Computed properties of ZnSb2Te (R3m)

The starting structure is a calculated one from the Alexandria database (agm004361637).

The geometry is from r2SCAN+D3(BJ) (VASP, 450 eV cutoff) under symmetry constraints. Single-point runs followed with the hybrid HSE06+D3(BJ) (VASP). Values from rev-vdW-DF2 (Quantum ESPRESSO) follow a separate relaxation.

Computing times, on virtual CPUs of a shared Intel Xeon server
Method | k-points | One run
r2SCAN+D3(BJ) (VASP) | 9×9×9 | not given
r2SCAN+D3(BJ) (GPAW) | 9×9×9 | 18 min on 8 CPUs
rev-vdW-DF2 (Quantum ESPRESSO) | 9×9×9 | not given
r2SCAN+rVV10 (VASP) | 9×9×9 | not given
SCAN+rVV10 (VASP) | 9×9×9 | not given
r2SCAN0 (VASP) | 5×5×5 | not given
HSE06+D3(BJ) (VASP) | 5×5×5 | not given
One run is the wall time to compute the 4-atom cell from scratch, at fixed geometry with those k-points, plus any analysis of its bands, orbitals and charges, which differs between methods.

Spin-orbit coupling is left out of the properties listed below, though the crystal holds Sb and Te.

The crystal is trigonal (R3m). Its primitive cell in POSCAR format:
ZnSb2Te
1.0
4.2396 0 0
-2.1198 -3.6716 0
0 2.4477 -7.9637
Zn Sb Te
1 2 1
Direct
0.0005 0.0009 0.0014
0.1132 0.2264 0.3396
0.8441 0.6883 0.5324
0.63 0.26 0.8899

Zn has 1 Sb at 2.69 and 3 Te at 2.60 Å.

Property | Method and value
Band gap (eV) | r2SCAN+D3(BJ) gives 0.09, HSE06+D3(BJ) gives 0.28, rev-vdW-DF2 gives 0.06
Formation energy (eV/atom) | r2SCAN+D3(BJ) gives −0.174, rev-vdW-DF2 gives −0.118
Volume per atom (Å³) | r2SCAN+D3(BJ) gives 30.99, rev-vdW-DF2 gives 31.33
Highest TO phonon at Γ (cm⁻¹) | rev-vdW-DF2 gives 193

Local-orbital vdW-DF2 in the program SIESTA disagrees on the volume per atom, giving 37.04 Å³. r2SCAN0 typically makes a semiconductor's gap 0.7 eV too wide. The hybrid r2SCAN0 in the program VASP disagrees on the band gap, giving 0.79 eV.

At 0 K, rev-vdW-DF2 finds no imaginary vibration at the zone centre, though the machine-learned potential SevenNet-0+D3(BJ) finds a vibration that is very soft or unstable.